Relaxed structures: Sn4Ge7Si

In Sn4Ge7Si, every Si atom was replaced by C or Pb. Each began in the structure of Sn4Ge7Si, and the atoms and the lattice relaxed within its symmetry.

Sn4Ge7Si (P3m1), relaxed in PBEsol (our DFT code):
{"group": "P3m1", "cell": {"a": 4.172, "c": 20.901}, "sites": [["Ge", "1b", "1/3", "2/3", 0.3265], ["Ge", "1b", "1/3", "2/3", 0.5183], ["Ge", "1b", "1/3", "2/3", 0.9809], ["Ge", "1c", "2/3", "1/3", 0.1533], ["Ge", "1c", "2/3", "1/3", 0.3627], ["Ge", "1c", "2/3", "1/3", 0.4819], ["Ge", "1c", "2/3", "1/3", 0.6666], ["Si", "1b", "1/3", "2/3", 0.6343], ["Sn", "1b", "1/3", "2/3", 0.1993], ["Sn", "1b", "1/3", "2/3", 0.8557], ["Sn", "1c", "2/3", "1/3", 0.0272], ["Sn", "1c", "2/3", "1/3", 0.7934]]}

Sn4Ge7Si (P3m1), relaxed in SOGGA (VASP):
{"group": "P3m1", "cell": {"a": 4.152, "c": 20.799}, "sites": [["Ge", "1b", "1/3", "2/3", 0.3269], ["Ge", "1b", "1/3", "2/3", 0.5181], ["Ge", "1b", "1/3", "2/3", 0.9808], ["Ge", "1c", "2/3", "1/3", 0.1534], ["Ge", "1c", "2/3", "1/3", 0.3629], ["Ge", "1c", "2/3", "1/3", 0.482], ["Ge", "1c", "2/3", "1/3", 0.6661], ["Si", "1b", "1/3", "2/3", 0.6342], ["Sn", "1b", "1/3", "2/3", 0.1996], ["Sn", "1b", "1/3", "2/3", 0.8556], ["Sn", "1c", "2/3", "1/3", 0.0273], ["Sn", "1c", "2/3", "1/3", 0.7929]]}

Sn4Ge7C (P3m1), unstable to distortion according to a learned potential, relaxed in SOGGA (VASP):
{"group": "P3m1", "cell": {"a": 4.036, "c": 20.573}, "sites": [["C", "1b", "1/3", "2/3", 0.6298], ["Ge", "1b", "1/3", "2/3", 0.3335], ["Ge", "1b", "1/3", "2/3", 0.5324], ["Ge", "1b", "1/3", "2/3", 0.9762], ["Ge", "1c", "2/3", "1/3", 0.1541], ["Ge", "1c", "2/3", "1/3", 0.3729], ["Ge", "1c", "2/3", "1/3", 0.4923], ["Ge", "1c", "2/3", "1/3", 0.6475], ["Sn", "1b", "1/3", "2/3", 0.2056], ["Sn", "1b", "1/3", "2/3", 0.8502], ["Sn", "1c", "2/3", "1/3", 0.0273], ["Sn", "1c", "2/3", "1/3", 0.7781]]}

Sn4Ge7C (P3m1), unstable to distortion according to a learned potential, relaxed in r2SCAN (our DFT code):
{"group": "P3m1", "cell": {"a": 4.089, "c": 20.623}, "sites": [["C", "1b", "1/3", "2/3", 0.6294], ["Ge", "1b", "1/3", "2/3", 0.3319], ["Ge", "1b", "1/3", "2/3", 0.5313], ["Ge", "1b", "1/3", "2/3", 0.9767], ["Ge", "1c", "2/3", "1/3", 0.1536], ["Ge", "1c", "2/3", "1/3", 0.371], ["Ge", "1c", "2/3", "1/3", 0.4909], ["Ge", "1c", "2/3", "1/3", 0.653], ["Sn", "1b", "1/3", "2/3", 0.2031], ["Sn", "1b", "1/3", "2/3", 0.8501], ["Sn", "1c", "2/3", "1/3", 0.026], ["Sn", "1c", "2/3", "1/3", 0.783]]}

Sn4Ge7C (P3m1), unstable to distortion according to a learned potential, relaxed in HSE06 (our DFT code):
{"group": "P3m1", "cell": {"a": 4.089, "c": 20.593}, "sites": [["C", "1b", "1/3", "2/3", 0.6298], ["Ge", "1b", "1/3", "2/3", 0.3315], ["Ge", "1b", "1/3", "2/3", 0.5315], ["Ge", "1b", "1/3", "2/3", 0.9765], ["Ge", "1c", "2/3", "1/3", 0.1533], ["Ge", "1c", "2/3", "1/3", 0.3707], ["Ge", "1c", "2/3", "1/3", 0.491], ["Ge", "1c", "2/3", "1/3", 0.654], ["Sn", "1b", "1/3", "2/3", 0.2026], ["Sn", "1b", "1/3", "2/3", 0.8497], ["Sn", "1c", "2/3", "1/3", 0.0256], ["Sn", "1c", "2/3", "1/3", 0.7838]]}

Sn4Ge7Pb (P3m1), relaxed in SOGGA (VASP):
{"group": "P3m1", "cell": {"a": 4.248, "c": 21.212}, "sites": [["Ge", "1b", "1/3", "2/3", 0.3216], ["Ge", "1b", "1/3", "2/3", 0.5042], ["Ge", "1b", "1/3", "2/3", 0.986], ["Ge", "1c", "2/3", "1/3", 0.1535], ["Ge", "1c", "2/3", "1/3", 0.3546], ["Ge", "1c", "2/3", "1/3", 0.4715], ["Ge", "1c", "2/3", "1/3", 0.6823], ["Pb", "1b", "1/3", "2/3", 0.633], ["Sn", "1b", "1/3", "2/3", 0.1964], ["Sn", "1b", "1/3", "2/3", 0.8627], ["Sn", "1c", "2/3", "1/3", 0.0291], ["Sn", "1c", "2/3", "1/3", 0.805]]}

Sn4Ge7Pb (P3m1), relaxed in r2SCAN (our DFT code):
{"group": "P3m1", "cell": {"a": 4.286, "c": 21.359}, "sites": [["Ge", "1b", "1/3", "2/3", 0.3208], ["Ge", "1b", "1/3", "2/3", 0.5056], ["Ge", "1b", "1/3", "2/3", 0.9853], ["Ge", "1c", "2/3", "1/3", 0.1527], ["Ge", "1c", "2/3", "1/3", 0.3549], ["Ge", "1c", "2/3", "1/3", 0.4718], ["Ge", "1c", "2/3", "1/3", 0.683], ["Pb", "1b", "1/3", "2/3", 0.6345], ["Sn", "1b", "1/3", "2/3", 0.1954], ["Sn", "1b", "1/3", "2/3", 0.8619], ["Sn", "1c", "2/3", "1/3", 0.0282], ["Sn", "1c", "2/3", "1/3", 0.8059]]}

Sn4Ge7Pb (P3m1), relaxed in HSE06 (our DFT code):
{"group": "P3m1", "cell": {"a": 4.291, "c": 21.312}, "sites": [["Ge", "1b", "1/3", "2/3", 0.3202], ["Ge", "1b", "1/3", "2/3", 0.507], ["Ge", "1b", "1/3", "2/3", 0.9849], ["Ge", "1c", "2/3", "1/3", 0.1522], ["Ge", "1c", "2/3", "1/3", 0.355], ["Ge", "1c", "2/3", "1/3", 0.4725], ["Ge", "1c", "2/3", "1/3", 0.6829], ["Pb", "1b", "1/3", "2/3", 0.6357], ["Sn", "1b", "1/3", "2/3", 0.1947], ["Sn", "1b", "1/3", "2/3", 0.8609], ["Sn", "1c", "2/3", "1/3", 0.0274], ["Sn", "1c", "2/3", "1/3", 0.8066]]}
